Relaxed structures: ZrTi

Films of ZrTi with (10-10) faces were cut to different thicknesses. Each has the bulk's composition, and bare surfaces. Indices refer to the conventional cell of the ordered crystal (P-3m1). The in-plane lattice was held at the bulk's, and all atoms relaxed.

ZrTi (P-3m1), relaxed in PBEsol (Quantum ESPRESSO):
{"group": "P-3m1", "cell": {"a": 3.038, "c": 9.793}, "sites": [["Ti", "2d", "1/3", "2/3", 0.8884], ["Zr", "2d", "1/3", "2/3", 0.3614]]}

The (10-10) surface of ZrTi (P-3m1), 5.3 Å film, relaxed in PBEsol (Quantum ESPRESSO):
8
Lattice="3.038 0 0 0 9.7938 0 0 0 16.5044" pbc="T T F"
Ti 1.519 7.772 6.772
Zr 1.519 3.568 6.904
Zr 0 1.062 6.999
Ti 0 5.909 7.822
Ti 0 8.782 8.682
Zr 0 3.835 9.506
Zr 1.519 1.329 9.601
Ti 1.519 6.919 9.733

The (10-10) surface of ZrTi (P-3m1), 7.9 Å film, relaxed in PBEsol (Quantum ESPRESSO):
12
Lattice="3.038 0 0 0 9.7938 0 0 0 19.1326" pbc="T T F"
Zr 1.519 3.891 6.405
Ti 1.519 8.406 6.778
Zr 0 1.142 7.432
Ti 0 6.203 7.531
Zr 0 3.753 8.999
Ti 0 8.475 9.141
Ti 1.519 6.216 9.992
Zr 1.519 1.144 10.134
Ti 1.519 8.488 11.601
Zr 1.519 3.755 11.701
Ti 0 6.285 12.354
Zr 0 1.006 12.727

The (10-10) surface of ZrTi (P-3m1), 10.5 Å film, relaxed in PBEsol (Quantum ESPRESSO):
16
Lattice="3.038 0 0 0 9.7938 0 0 0 21.7609" pbc="T T F"
Zr 1.519 4.012 6.365
Ti 1.519 8.451 6.802
Zr 0 1.142 7.361
Ti 0 6.248 7.578
Zr 0 3.728 8.934
Ti 0 8.47 9.22
Ti 1.519 6.219 10.031
Zr 1.519 1.098 10.052
Zr 1.519 3.799 11.709
Ti 1.519 8.471 11.73
Ti 0 6.221 12.541
Zr 0 1.169 12.827
Ti 0 8.443 14.183
Zr 0 3.755 14.4
Ti 1.519 6.239 14.959
Zr 1.519 0.885 15.396
